Trigonal TiMo2S2Se4 from first principles

The starting structure is a calculated one from the Alexandria database (agm004562433).

How was it computed?
VASP relaxed the cell in r2SCAN+D3(BJ), with PBE PAW potentials (S, Ti_sv, Se, Mo_sv), a 450 eV cutoff, Gaussian smearing of 0.1 eV. That geometry also served for the hybrid HSE06+D3(BJ) (VASP).

Computing times, on virtual CPUs of a shared Intel Xeon server
Method | k-points | One run
r2SCAN+D3(BJ) (VASP) | 12×12×2 | not given
r2SCAN+D3(BJ) (GPAW) | 12×12×2 | 3.5 min on 6 CPUs
MS-B86bl (VASP) | 12×12×2 | not given
r2SCAN+rVV10 (VASP) | 12×12×2 | not given
HSE06+D3(BJ) (VASP) | 12×12×2 | not given
One run is the wall time to compute the 9-atom cell from scratch, at fixed geometry with those k-points, plus any analysis of its bands, orbitals and charges, which differs between methods. HSE06+D3(BJ) (VASP) takes its exact exchange from every second k-point along each axis.

A machine-learned potential finds that this structure, once disturbed, distorts and gains at least 12 meV per atom. The formation energy's elemental references include the S8 molecule. HSE06+D3(BJ) tends to make a metal's bands too wide and its moments too large, so a GGA is often nearer to measurement. The density of states is a broadened average over interpolated bands, and can be 20% or more from the value at the Fermi level itself.

What does the calculation predict?
Method | Formation energy (eV/atom) | Volume per atom (Å³) | Density of states at E_F (states/eV per atom)
r2SCAN+D3(BJ) | −0.965 | 20.51 | 0.26
HSE06+D3(BJ) | n/a | n/a | 0.14

It has no band gap in r2SCAN+D3(BJ), and the states at the Fermi level are mainly Ti d. It has none in HSE06+D3(BJ) either. The tight-binding model GFN1-xTB disagrees on the density of states at E_F, giving 0.54 states/eV per atom.

Where are the atoms?
The crystal is trigonal, P3m1 (No. 156), with a = 3.311 Å, c = 19.441 Å. Its sites are S 1b (1/3, 2/3, 0.0770), 1b (1/3, 2/3, 0.9227); Ti 1a (0, 0, 0.0001); Se 1a (0, 0, 0.5941), 1a (0, 0, 0.7641), 1b (1/3, 2/3, 0.2623), 1b (1/3, 2/3, 0.4324); Mo 1a (0, 0, 0.3475), 1b (1/3, 2/3, 0.6790).